Crystal record: MgHg2O3 (P1)

This crystal was derived from HgO (P3221) by replacing 33.3% of the Hg by Mg in an ordered pattern.

VASP relaxed the cell in r2SCAN+D3(BJ), with PBE PAW potentials (O, Mg, Hg), a 520 eV cutoff, Gaussian smearing of 0.02 eV. That geometry also served for the hybrid HSE06+D3(BJ) (VASP). A copy was also relaxed with rev-vdW-DF2 (VASP).

Computing times, on virtual CPUs of a shared Intel Xeon server
Method | k-points | One run
r2SCAN+D3(BJ) (VASP) | 7×7×7 | not given
r2SCAN+D3(BJ) (GPAW) | 7×7×7 | 21 min on 8 CPUs
rev-vdW-DF2 (VASP) | 7×7×7 | not given
HSE06+D3(BJ) (VASP) | 4×4×4 | not given
One run is the wall time to compute the 12-atom cell from scratch, at fixed geometry with those k-points, plus any analysis of its bands, orbitals and charges, which differs between methods.

Spin-orbit coupling is left out of the properties listed below, though the crystal holds Hg.

The crystal is triclinic (P1). Its primitive cell in POSCAR format:
MgHg2O3
1.0
-3.3163 0.0266 -0.1261
-0.0486 5.9415 -0.3207
1.3748 -2.5349 -8.3076
O Mg Hg
6 2 4
Direct
0.3717 0.8464 0.822
0.8415 0.4058 0.7694
0.9187 0.8088 0.225
0.4125 0.3498 0.1727
0.4787 0.995 0.4879
0.0447 0.5451 0.4725
0.4476 0.6656 0.3437
0.3093 0.5132 0.6816
0.9069 0.1871 0.3523
0.9407 0.9713 0.6631
0.6934 0.3657 0.984
0.1345 0.8462 0.0257

Band gap (eV): r2SCAN+D3(BJ) gives 0.85, HSE06+D3(BJ) gives 1.56, rev-vdW-DF2 gives 0.60
Formation energy (eV/atom): r2SCAN+D3(BJ) gives −1.170, rev-vdW-DF2 gives −1.140
Volume per atom (Å³): r2SCAN+D3(BJ) gives 13.95, rev-vdW-DF2 gives 14.38
Harmonic-mean electron mass (m_e): r2SCAN+D3(BJ) gives 0.807, rev-vdW-DF2 gives 1.045

In r2SCAN+D3(BJ) the gap is indirect; the valence edge is mainly O p and Hg d; the conduction edge is mainly O p and Hg d. The machine-learned potential MACE-MPA-0+D3(BJ) has no result, as it relaxes the crystal to another structure.